Relaxed structures: Si7C3Ge4

In Si7C3Ge4, every Si atom was replaced by Sn or Pb. Each began in the structure of Si7C3Ge4, and the atoms and the lattice relaxed within its symmetry.

Si7C3Ge4 (R3m), relaxed in vdW-DF-C09 (SIESTA):
{"group": "R3m", "cell": {"a": 3.551, "c": 63.161}, "sites": [["C", "3a", 0, 0, 0.0265], ["C", "3a", 0, 0, 0.321], ["C", "3a", 0, 0, 0.6153], ["Ge", "3a", 0, 0, 0.1812], ["Ge", "3a", 0, 0, 0.4604], ["Ge", "3a", 0, 0, 0.7395], ["Ge", "3a", 0, 0, 0.9018], ["Si", "3a", 0, 0, 0.1435], ["Si", "3a", 0, 0, 0.2909], ["Si", "3a", 0, 0, 0.4227], ["Si", "3a", 0, 0, 0.5851], ["Si", "3a", 0, 0, 0.7015], ["Si", "3a", 0, 0, 0.8643], ["Si", "3a", 0, 0, 0.9962]]}

Sn7C3Ge4 (R3m), relaxed in vdW-DF-C09 (SIESTA):
{"group": "R3m", "cell": {"a": 4.031, "c": 70.34}, "sites": [["C", "3a", 0, 0, 0.3856], ["C", "3a", 0, 0, 0.6787], ["C", "3a", 0, 0, 0.9717], ["Ge", "3a", 0, 0, 0.0995], ["Ge", "3a", 0, 0, 0.2587], ["Ge", "3a", 0, 0, 0.539], ["Ge", "3a", 0, 0, 0.8192], ["Sn", "3a", 0, 0, 0.0033], ["Sn", "3a", 0, 0, 0.1369], ["Sn", "3a", 0, 0, 0.2967], ["Sn", "3a", 0, 0, 0.4171], ["Sn", "3a", 0, 0, 0.5766], ["Sn", "3a", 0, 0, 0.7102], ["Sn", "3a", 0, 0, 0.8567]]}

Pb7C3Ge4 (R3m), relaxed in vdW-DF-C09 (SIESTA):
{"group": "R3m", "cell": {"a": 4.173, "c": 73.888}, "sites": [["C", "3a", 0, 0, 0.3856], ["C", "3a", 0, 0, 0.6785], ["C", "3a", 0, 0, 0.9716], ["Ge", "3a", 0, 0, 0.0999], ["Ge", "3a", 0, 0, 0.2591], ["Ge", "3a", 0, 0, 0.5392], ["Ge", "3a", 0, 0, 0.8194], ["Pb", "3a", 0, 0, 0.0034], ["Pb", "3a", 0, 0, 0.1368], ["Pb", "3a", 0, 0, 0.297], ["Pb", "3a", 0, 0, 0.4167], ["Pb", "3a", 0, 0, 0.5763], ["Pb", "3a", 0, 0, 0.71], ["Pb", "3a", 0, 0, 0.8565]]}
